Computed properties of Pd3Ag2Cu7 (P-4m2)

Pd3Ag2Cu7 was derived from Au3Ag2Cu7 (P-4m2; itself made from AuCu3 by substitution) by replacing Au by Pd.

How was it computed?
The geometry is from PBEsol (Quantum ESPRESSO, 50 Ry cutoff) under symmetry constraints. Values from the machine-learned potential PET-OMat-S follow a separate relaxation.

Computing times, on virtual CPUs of a shared server
Method | k-points | One run
PBEsol (Quantum ESPRESSO) | 9×9×3 | 3 min on 8 CPUs
PET-OMat-S | n/a | under 1 s on 1 CPU
One run is the wall time to compute the 12-atom cell from scratch, at fixed geometry with those k-points, plus any analysis of its bands, orbitals and charges, which differs between methods.

The density of states is a broadened average over interpolated bands, and can be 20% or more from the value at the Fermi level itself. In a related crystal, the density of states within 0.4 eV of E_F still moved on a denser k-mesh.

Where are the atoms?
The crystal is tetragonal (P-4m2). Its primitive cell in extended XYZ format, in Å:
12
Lattice="3.7082 0 0 0 3.7082 0 0 0 11.4191" pbc="T T T"
Cu 0 1.854 9.465
Cu 1.854 1.854 0
Cu 1.854 0 5.71
Cu 0 1.854 5.709
Cu 1.854 1.854 7.492
Cu 1.854 0 1.954
Cu 1.854 1.854 3.927
Ag 1.854 0 9.458
Ag 0 1.854 1.961
Pd 0 0 0
Pd 0 0 7.495
Pd 0 0 3.924

What is known of its stability?
At 0 K, PET-OMat-S finds no imaginary vibration in a supercell of 48 atoms.

What does the calculation predict?
Formation energy (eV/atom): PBEsol gives −0.048, PET-OMat-S gives −0.059
Volume per atom (Å³): PBEsol gives 13.09, PET-OMat-S gives 13.73
Bulk modulus (GPa): PET-OMat-S gives 137
Density of states within 0.4 eV of E_F (states/eV per atom): PBEsol gives 0.35

It has no band gap in PBEsol.